Crystal record: Na2InAlS4 (I-4)

Na2InAlS4 was derived from Ag2InAlSe4 (I-4) by replacing Ag by Na, then replacing Se by S.

Structure relaxed by r2SCAN in our DFT code. Also run on that structure: G0W0@r2SCAN (VASP). Relaxed separately: PBEsol (our DFT code).

Computing times, on virtual CPUs of a shared AMD EPYC server
Method | k-points | One run
r2SCAN (our DFT code) | 5×5×5 | 43 s on 1 CPU
PBEsol (our DFT code) | 5×5×5 | 25 s on 1 CPU
r2SCAN+SOC (our DFT code) | 5×5×5 | 57 s on 1 CPU
TASK (GPAW) | 5×5×5 | not given
HSE06 (our DFT code) | 3×3×3 | 42 s on 1 CPU
MN12-SX (VASP) | 3×3×3 | not given
G0W0@r2SCAN (VASP) | 3×3×3 | not given
evGW0@PBEsol (VASP) | 3×3×3 | not given
G0W0+BSE (VASP) | 6×6×6 | not given
One run is the wall time to compute the 8-atom cell from scratch, at fixed geometry with those k-points, plus any analysis of its bands, orbitals and charges, which differs between methods. The time of a method with +BSE in its name includes its semilocal bands and screening, but not the run whose gap it borrows.

The G0W0@r2SCAN gap is rough, as its basis and k-mesh aren't fully converged. The formation energy's elemental references include the S8 molecule.

The crystal is tetragonal, I-4 (No. 82), with a = 6.378 Å, c = 9.614 Å. Its sites are Al 2c (0, 1/2, 1/4); S 8g (0.198, 0.266, 0.367); Na 2a (0, 0, 0), 2d (1/2, 0, 1/4); In 2b (0, 0, 1/2). Na has 4 S at 2.75 to 2.80 Å; Al has 4 S at 2.26 Å; In has 4 S at 2.47 Å.

Property | Method and value
Band gap (eV) | r2SCAN gives 3.26, G0W0@r2SCAN gives 4.48, PBEsol gives 2.62
Formation energy (eV/atom) | r2SCAN gives −1.264, PBEsol gives −1.048
Volume per atom (Å³) | r2SCAN gives 24.44, PBEsol gives 24.13
Mean static permittivity | r2SCAN gives 7.2, PBEsol gives 7.9
Bulk modulus (GPa) | PBEsol gives 32
Harmonic-mean electron mass (m_e) | r2SCAN gives 0.340, PBEsol gives 0.301

In r2SCAN the gap is direct; the valence edge is mainly S p; the conduction edge is mainly Na s and S s. The self-consistent evGW0@PBEsol in the program VASP gives a band gap of 4.28 eV. TASK in the program GPAW disagrees on the harmonic-mean electron mass, giving 0.655 m_e. Excitons were added by the Bethe-Salpeter equation (G0W0+BSE, in VASP), on r2SCAN bands moved rigidly to the gap of G0W0@r2SCAN. The equation's k-mesh and limited bands can put its refractive index 5% off, or 10% near the absorption edge. Too narrow a borrowed gap puts the excitons too low by as much, and an index too high. In G0W0+BSE, the mean refractive index at 589 nm is 2.16.

At 0 K, r2SCAN finds no imaginary vibration at the zone centre, though the machine-learned potential PET-OMAD-S finds a vibration that is very soft or unstable.